Relaxed structures: ScPdSb

Biaxial strain was applied to ScPdSb in the (001) plane. Positive strain is tensile. The atoms and the rest of the lattice relaxed, so that the only stress is the imposed one.

ScPdSb (F-43m), relaxed in vdW-DF-C09 (SIESTA):
{"group": "F-43m", "cell": {"a": 6.32}, "sites": [["Pd", "4d", 0.25, 0.25, 0.75], ["Sb", "4b", 0, 0, 0.5], ["Sc", "4a", 0, 0, 0]]}

ScPdSb (F-43m), +0.5% biaxial strain in the (001) plane, relaxed in r2SCAN (VASP):
{"group": "I-4m2", "cell": {"a": 4.511, "c": 6.316}, "sites": [["Pd", "2d", 0, 0.5, 0.75], ["Sb", "2b", 0, 0, 0.5], ["Sc", "2a", 0, 0, 0]]}

ScPdSb (F-43m), +0.5% biaxial strain in the (001) plane, relaxed in PBEsol (Quantum ESPRESSO):
{"group": "I-4m2", "cell": {"a": 4.472, "c": 6.26}, "sites": [["Pd", "2d", 0, 0.5, 0.75], ["Sb", "2b", 0, 0, 0.5], ["Sc", "2a", 0, 0, 0]]}

ScPdSb (F-43m), +0.5% biaxial strain in the (001) plane, relaxed in LDA (GPAW):
{"group": "I-4m2", "cell": {"a": 4.427, "c": 6.196}, "sites": [["Pd", "2c", 0, 0.5, 0.25], ["Sb", "2b", 0, 0, 0.5], ["Sc", "2a", 0, 0, 0]]}

ScPdSb (F-43m), +0.5% biaxial strain in the (001) plane, relaxed in vdW-DF-C09 (SIESTA):
{"group": "I-4m2", "cell": {"a": 4.491, "c": 6.288}, "sites": [["Pd", "2c", 0, 0.5, 0.25], ["Sb", "2b", 0, 0, 0.5], ["Sc", "2a", 0, 0, 0]]}

ScPdSb (F-43m), +1% biaxial strain in the (001) plane, relaxed in r2SCAN (VASP):
{"group": "I-4m2", "cell": {"a": 4.534, "c": 6.285}, "sites": [["Pd", "2d", 0, 0.5, 0.75], ["Sb", "2b", 0, 0, 0.5], ["Sc", "2a", 0, 0, 0]]}

ScPdSb (F-43m), +1% biaxial strain in the (001) plane, relaxed in PBEsol (Quantum ESPRESSO):
{"group": "I-4m2", "cell": {"a": 4.494, "c": 6.229}, "sites": [["Pd", "2d", 0, 0.5, 0.75], ["Sb", "2b", 0, 0, 0.5], ["Sc", "2a", 0, 0, 0]]}

ScPdSb (F-43m), +1% biaxial strain in the (001) plane, relaxed in LDA (GPAW):
{"group": "I-4m2", "cell": {"a": 4.449, "c": 6.165}, "sites": [["Pd", "2d", 0, 0.5, 0.75], ["Sb", "2b", 0, 0, 0.5], ["Sc", "2a", 0, 0, 0]]}

ScPdSb (F-43m), +1% biaxial strain in the (001) plane, relaxed in vdW-DF-C09 (SIESTA):
{"group": "I-4m2", "cell": {"a": 4.514, "c": 6.256}, "sites": [["Pd", "2d", 0, 0.5, 0.75], ["Sb", "2b", 0, 0, 0.5], ["Sc", "2a", 0, 0, 0]]}

ScPdSb (F-43m), +1.5% biaxial strain in the (001) plane, relaxed in r2SCAN (VASP):
{"group": "I-4m2", "cell": {"a": 4.556, "c": 6.255}, "sites": [["Pd", "2c", 0, 0.5, 0.25], ["Sb", "2b", 0, 0, 0.5], ["Sc", "2a", 0, 0, 0]]}

ScPdSb (F-43m), +1.5% biaxial strain in the (001) plane, relaxed in PBEsol (Quantum ESPRESSO):
{"group": "I-4m2", "cell": {"a": 4.516, "c": 6.199}, "sites": [["Pd", "2d", 0, 0.5, 0.75], ["Sb", "2b", 0, 0, 0.5], ["Sc", "2a", 0, 0, 0]]}

ScPdSb (F-43m), +1.5% biaxial strain in the (001) plane, relaxed in LDA (GPAW):
{"group": "I-4m2", "cell": {"a": 4.471, "c": 6.135}, "sites": [["Pd", "2d", 0, 0.5, 0.75], ["Sb", "2b", 0, 0, 0.5], ["Sc", "2a", 0, 0, 0]]}

ScPdSb (F-43m), +1.5% biaxial strain in the (001) plane, relaxed in vdW-DF-C09 (SIESTA):
{"group": "I-4m2", "cell": {"a": 4.536, "c": 6.224}, "sites": [["Pd", "2d", 0, 0.5, 0.75], ["Sb", "2b", 0, 0, 0.5], ["Sc", "2a", 0, 0, 0]]}

ScPdSb (F-43m), +1.5% biaxial strain in the (001) plane, other dimensions held, relaxed in r2SCAN (VASP):
{"group": "I-4m2", "cell": {"a": 4.556, "c": 6.348}, "sites": [["Pd", "2c", 0, 0.5, 0.25], ["Sb", "2b", 0, 0, 0.5], ["Sc", "2a", 0, 0, 0]]}

ScPdSb (F-43m), +1.5% biaxial strain in the (001) plane, other dimensions held, relaxed in PBEsol (Quantum ESPRESSO):
{"group": "I-4m2", "cell": {"a": 4.516, "c": 6.292}, "sites": [["Pd", "2d", 0, 0.5, 0.75], ["Sb", "2b", 0, 0, 0.5], ["Sc", "2a", 0, 0, 0]]}

ScPdSb (F-43m), +1.5% biaxial strain in the (001) plane, other dimensions held, relaxed in LDA (GPAW):
{"group": "I-4m2", "cell": {"a": 4.471, "c": 6.229}, "sites": [["Pd", "2d", 0, 0.5, 0.75], ["Sb", "2b", 0, 0, 0.5], ["Sc", "2a", 0, 0, 0]]}

ScPdSb (F-43m), +1.5% biaxial strain in the (001) plane, other dimensions held, relaxed in vdW-DF-C09 (SIESTA):
{"group": "I-4m2", "cell": {"a": 4.536, "c": 6.32}, "sites": [["Pd", "2d", 0, 0.5, 0.75], ["Sb", "2b", 0, 0, 0.5], ["Sc", "2a", 0, 0, 0]]}
